Relaxed structures: Ga2Al3P2As3

The amount of S in Ga2Al3P2As3 was varied, by putting it in place of one P atom (next to 3 Al and 1 Ga) in cells of 40 and 20 atoms. In each cell the atoms and the lattice relaxed.

S substituting for P (next to 3 Al and 1 Ga) in Ga2Al3P2As3 (Cm), 12.5% S, relaxed in PBE (VASP):
40
Lattice="-1.5232 7.955 5.4105 1.5344 7.9864 -5.4536 -8.8799 -1.9842 -5.4516" pbc="T T T"
S -5.795 5.996 -8.975
Al -6.158 3.964 -7.659
Al -6.156 8.03 -7.672
Ga -2.269 8.002 -6.492
As -4.632 4.004 -5.73
As -4.645 7.968 -5.74
P -0.769 7.978 -4.614
Al -5.093 9.967 -4.368
Al -5.095 2.009 -4.34
Al -5.103 5.988 -4.344
P -7.352 1.989 -3.562
P -7.358 5.979 -3.57
P -7.345 9.968 -3.587
Al -1.145 9.987 -3.352
Al -1.144 5.974 -3.344
As -3.472 2.005 -2.464
As -3.465 5.978 -2.482
As -3.466 9.951 -2.496
As -3.452 13.95 -2.484
Al -7.685 3.991 -2.264
Al -7.676 7.974 -2.276
As -10.008 3.951 -1.411
As 0.393 5.992 -1.399
As -10.006 7.991 -1.429
As 0.396 9.945 -1.414
Ga -3.79 7.966 -1.051
Ga -3.78 11.945 -1.075
Ga -3.8 4.001 -1.038
As -6.19 3.98 -0.291
As -6.182 7.967 -0.303
Ga -0.111 0.005 -0.073
Ga -0.012 4.004 0.04
Ga -0.012 7.971 0.03
Ga -0.004 11.94 0.014
P -2.285 3.988 0.817
P -2.282 7.966 0.811
P -2.276 11.94 0.787
Al -6.576 5.979 1.088
Al -2.669 5.981 2.093
Al -2.677 9.96 2.081

S substituting for P (next to 3 Al and 1 Ga) in Ga2Al3P2As3 (Cm), 25% S, relaxed in PBE (VASP):
20
Lattice="-1.5294 4.0085 5.4612 1.5192 3.9432 -5.416 -10.4567 2.0008 -0.0353" pbc="T T T"
P -0.802 3.968 -4.588
Al -5.091 5.937 -4.312
S -7.35 5.964 -3.505
As -3.497 5.962 -2.43
Al -7.721 3.926 -2.213
As -10.054 4.014 -1.424
As 0.385 5.918 -1.379
Ga -3.815 3.959 -1.016
Ga -3.844 7.95 -0.991
As -6.211 3.995 -0.27
As -6.237 7.961 -0.253
Ga -0.032 3.963 0.082
P -2.303 3.996 0.848
Al -6.657 5.975 1.136
P -8.923 5.995 1.884
Al -2.702 2.006 2.111
Al -2.696 5.975 2.141
As -5.016 5.991 2.996
Al -9.262 4.043 3.222
Ga -1.627 3.986 5.397
